Relaxed structures: FePt2Pd6

Shear strain was applied to FePt2Pd6 between [001] and [010]. The strain is the decrease of the right angle between them, in hundredths of a radian. Indices refer to the conventional cell of the ordered crystal (C2/m). Only the atoms relaxed in the strained cells.

FePt2Pd6 (C2/m), spin-polarized, relaxed in PBEsol:
{"group": "C2/m", "cell": {"a": 8.623, "b": 3.864, "c": 8.177, "beta": 108.03}, "sites": [["Fe", "2a", 0, 0, 0], ["Pd", "4i", 0.0034, 0, 0.6729], ["Pd", "4i", 0.1599, 0.5, 0.2148], ["Pd", "4i", 0.169, 0.5, 0.892], ["Pt", "4i", 0.1665, 0.5, 0.5538]]}

FePt2Pd6 (C2/m), +1.5% shear strain between [001] and [010], spin-polarized, relaxed in PBEsol:
{"group": "P-1", "cell": {"a": 3.864, "b": 4.716, "c": 8.177, "alpha": 106.07, "beta": 90.86, "gamma": 113.92}, "sites": [["Fe", "1a", 0, 0, 0], ["Pd", "2i", 0.0032, 0.0068, 0.6729], ["Pd", "2i", 0.3305, 0.6621, 0.108], ["Pd", "2i", 0.3408, 0.6802, 0.7852], ["Pt", "2i", 0.3332, 0.6669, 0.4462]]}

FePt2Pd6 (C2/m), +1.5% shear strain between [001] and [010], spin-polarized, relaxed in r2SCAN:
{"group": "P-1", "cell": {"a": 3.895, "b": 4.753, "c": 8.244, "alpha": 105.95, "beta": 90.86, "gamma": 113.92}, "sites": [["Fe", "1a", 0, 0, 0], ["Pd", "2i", 0.0036, 0.0075, 0.6732], ["Pd", "2i", 0.3301, 0.6615, 0.1084], ["Pd", "2i", 0.3414, 0.6811, 0.7858], ["Pt", "2i", 0.3333, 0.6674, 0.4469]]}

FePt2Pd6 (C2/m), +3% shear strain between [001] and [010], spin-polarized, relaxed in PBEsol:
{"group": "P-1", "cell": {"a": 3.864, "b": 4.708, "c": 8.159, "alpha": 96.6, "beta": 102.22, "gamma": 113.69}, "sites": [["Fe", "1a", 0, 0, 0], ["Pd", "2i", 0.2221, 0.5543, 0.892], ["Pd", "2i", 0.33, 0.3338, 0.3271], ["Pd", "2i", 0.4438, 0.1052, 0.7852], ["Pt", "2i", 0.1133, 0.7792, 0.4462]]}

FePt2Pd6 (C2/m), +3% shear strain between [001] and [010], spin-polarized, relaxed in r2SCAN:
{"group": "P-1", "cell": {"a": 3.895, "b": 4.745, "c": 8.235, "alpha": 96.69, "beta": 102.2, "gamma": 113.7}, "sites": [["Fe", "1a", 0, 0, 0], ["Pd", "2i", 0.2212, 0.5534, 0.8916], ["Pd", "2i", 0.3302, 0.3341, 0.3268], ["Pd", "2i", 0.4437, 0.1049, 0.7859], ["Pt", "2i", 0.114, 0.7795, 0.4469]]}

FePt2Pd6 (C2/m), +4.5% shear strain between [001] and [010], spin-polarized, relaxed in PBEsol:
{"group": "P-1", "cell": {"a": 3.865, "b": 4.7, "c": 8.136, "alpha": 96.98, "beta": 101.52, "gamma": 113.47}, "sites": [["Fe", "1a", 0, 0, 0], ["Pd", "2i", 0.2216, 0.5547, 0.8919], ["Pd", "2i", 0.3297, 0.3335, 0.3271], ["Pd", "2i", 0.4432, 0.1054, 0.7852], ["Pt", "2i", 0.1136, 0.7792, 0.4462]]}

FePt2Pd6 (C2/m), +4.5% shear strain between [001] and [010], spin-polarized, relaxed in r2SCAN:
{"group": "P-1", "cell": {"a": 3.896, "b": 4.737, "c": 8.212, "alpha": 97.07, "beta": 101.5, "gamma": 113.48}, "sites": [["Fe", "1a", 0, 0, 0], ["Pd", "2i", 0.2206, 0.5539, 0.8915], ["Pd", "2i", 0.3299, 0.3338, 0.3267], ["Pd", "2i", 0.443, 0.1052, 0.7859], ["Pt", "2i", 0.1144, 0.7795, 0.4469]]}
